KNaLa2Ti4O12 (Imm2)

KNaLa2Ti4O12 was derived from KLaTi2O6 (Cm; itself made from BaTiO3 by substitution) by replacing 50% of the K by Na in an ordered pattern.

Method
PBE: plane-wave DFT (VASP), gave the structure
PBE0: hybrid DFT (VASP), at the PBE geometry
MACE-MPA-0: machine-learned potential, relaxed for itself
SCAN: meta-GGA DFT (VASP), at the PBE geometry

Computing times, on virtual CPUs of a shared server
Method | k-points | One run
PBE (VASP) | 4×4×4 | 5.6 min on 2 CPUs
SCAN (VASP) | 4×4×4 | 7 min on 6 CPUs
PBE0 (VASP) | 2×2×2 | 12 min on 6 CPUs
MACE-MPA-0 | n/a | under 1 s on 1 CPU
One run is the wall time to compute the 20-atom cell from scratch, at fixed geometry with those k-points, plus any analysis of its bands, orbitals and charges, which differs between methods.

Properties
Property | Method and value
Band gap (eV) | PBE gives 2.11, PBE0 gives 4.34, SCAN gives 2.51
Formation energy (eV/atom) | PBE gives −3.065, MACE-MPA-0 gives −3.197
Volume per atom (Å³) | PBE gives 12.13, MACE-MPA-0 gives 12.13

In PBE the gap is direct in this ordered cell; the valence edge is mainly O p; the conduction edge is mainly Ti d.

Stability
At 0 K, MACE-MPA-0 finds it unstable, with imaginary vibration at the zone centre (down to 77i cm⁻¹).

Structure
data_KNaLa2Ti4O12
_symmetry_space_group_name_H-M 'Imm2'
_symmetry_Int_Tables_number 44
_cell_length_a 5.548
_cell_length_b 15.717
_cell_length_c 5.566
_cell_angle_alpha 90
_cell_angle_beta 90
_cell_angle_gamma 90
loop_
_atom_site_label
_atom_site_fract_x
_atom_site_fract_y
_atom_site_fract_z
O1 0.251 0.3656 0.2652
O2 0.2491 0.1347 0.2629
O3 0 0.2499 0.521
O4 0 0 0.5146
O5 0.5 0 0.0081
Na1 0 0 0.9779
K1 0 0.5 0.0005
Ti1 0 0.3788 0.4947
Ti2 0 0.1213 0.4933
La1 0 0.249 0.992